Crystal record: C2N2Se4 (P21/c)

This crystal was derived from C2N2S4 (P21/c) by replacing S by Se.

How was it computed?
The geometry is from rVV10 (our DFT code, 420 eV cutoff) under symmetry constraints. Single-point runs followed with the hybrid HSE06+D3(BJ) (VASP). Values from the machine-learned potential PET-MAD-S 1.6+D3(BJ) follow a separate relaxation.

Computing times, on virtual CPUs of a shared AMD EPYC server
Method | k-points | One run
rVV10 (our DFT code) | 3×3×3 | 2 min on 2 CPUs
r2SCAN+D3(BJ) (GPAW) | 3×3×3 | not given
HISS (our DFT code) | 2×2×1 | 82 s on 2 CPUs
HSE06+D3(BJ) (VASP) | 2×2×2 | not given
PET-MAD-S 1.6+D3(BJ) | n/a | under 1 s on 1 CPU
One run is the wall time to compute the 32-atom cell from scratch, at fixed geometry with those k-points, plus any analysis of its bands, orbitals and charges, which differs between methods. Semilocal runs correct the energies, forces and stresses of HSE06+D3(BJ) (VASP) for a coarse k-mesh, and a single run's time leaves them out.

The formation energy's elemental references include diamond-cubic C. The HSE06+D3(BJ) k-mesh is coarse, which can put its gap about 0.05 eV off.

Where are the atoms?
The crystal is monoclinic, P21/c (No. 14), with a = 9.062 Å, b = 8.433 Å, c = 10.602 Å, β = 109.0°. Its sites are C 4e (0.123, 0.347, 0.4000), 4e (0.357, 0.444, 0.1911); N 4e (0.217, 0.448, 0.4224), 4e (0.243, 0.426, 0.0998); Se 4e (0.026, 0.688, 0.1258), 4e (0.793, 0.296, 0.1676), 4e (0.282, 0.039, 0.2685), 4e (0.530, 0.472, 0.3434).

What does the calculation predict?
Property | rVV10 | HSE06+D3(BJ) | PET-MAD-S 1.6+D3(BJ)
Band gap (eV) | 1.69 | 2.75 | n/a
Formation energy (eV/atom) | 0.394 | n/a | 0.393
Volume per atom (Å³) | 23.94 | n/a | 23.98
Bulk modulus (GPa) | 12 | n/a | 11
Harmonic-mean electron mass (m_e) | 1.440 | 1.396 | n/a
Harmonic-mean hole mass (m_e) | 1.29 | 1.37 | n/a

In rVV10 the gap is indirect; the valence edge is mainly Se p; the conduction edge is mainly Se p.

What is known of its stability?
At 0 K, rVV10 finds no imaginary vibration at the zone centre. In rVV10 it is unstable against its elements.